Computed properties of MgCdTeSe (I212121)

This crystal was modelled from MgCdTe2 (R3m; itself made from CdTe by substitution) by relaxing it anew from a structure of space group I-42d, then replacing 50% of the Te by Se in an ordered pattern.

How was it computed?
The geometry is from PBEsol (VASP, 450 eV cutoff) under symmetry constraints. Single-point runs followed with the hybrid HSE06 (VASP). Values from the machine-learned potential PET-OMat-S follow a separate relaxation.

Computing times, on virtual CPUs of a shared server
Method | k-points | Work | Runs | Total CPU time
PBEsol (VASP) | 6×6×6 | 5 cells of 8 atoms, relaxed | 42 | 3.7 h
revTPSS (VASP) | 6×6×6 | 5 cells of 8 atoms, fixed geometry | 5 | 2.2 h
HSE06 (VASP) | 3×3×3 | 5 cells of 8 atoms, fixed geometry | 5 | 3.7 h
PET-OMat-S | n/a | 5 cells of 8 atoms, relaxed, some with phonons and elastic constants | 193 | 1.4 min
This crystal was computed as one of a series. A total includes any relaxation, mostly from another method's geometry, and further runs for band edges, spin states, other properties or references, whose cells and meshes can differ.

Spin-orbit coupling is left out of the properties listed below, though the crystal holds Te.

What does the calculation predict?
Property | Method and value
Band gap (eV) | PBEsol gives 1.22, HSE06 gives 2.18
Formation energy (eV/atom) | PBEsol gives −0.727, PET-OMat-S gives −0.791
Volume per atom (Å³) | PBEsol gives 30.32, PET-OMat-S gives 31.73
Bulk modulus (GPa) | PET-OMat-S gives 39
Harmonic-mean electron mass (m_e) | PBEsol gives 0.130
Harmonic-mean hole mass (m_e) | PBEsol gives 0.30

In PBEsol the gap is direct in this ordered cell; the valence edge is mainly Te p and Se p; the conduction edge is mainly Cd s, Se s and Te s.

What is known of its stability?
At 0 K, PET-OMat-S finds no imaginary vibration in a supercell of 64 atoms. Its PBEsol energy of mixing from MgCdTe2 and MgCdSe2 in the I-42d structure is +15 meV/atom.

Where are the atoms?
{"space_group": "I212121 (No. 24)", "abc_angstrom": [6.234, 6.241, 12.47], "angles": [90, 90, 90], "sites": [["Mg", "4c", 0, 0.25, 0.6393], ["Cd", "4c", 0, 0.25, 0.1302], ["Te", "4b", 0.25, 0.512, 0], ["Se", "4a", 0.2539, 0, 0.25]]}

Mg has 2 Se at 2.59 and 2 Te at 2.77 Å; Cd has 2 Se at 2.68 and 2 Te at 2.78 Å.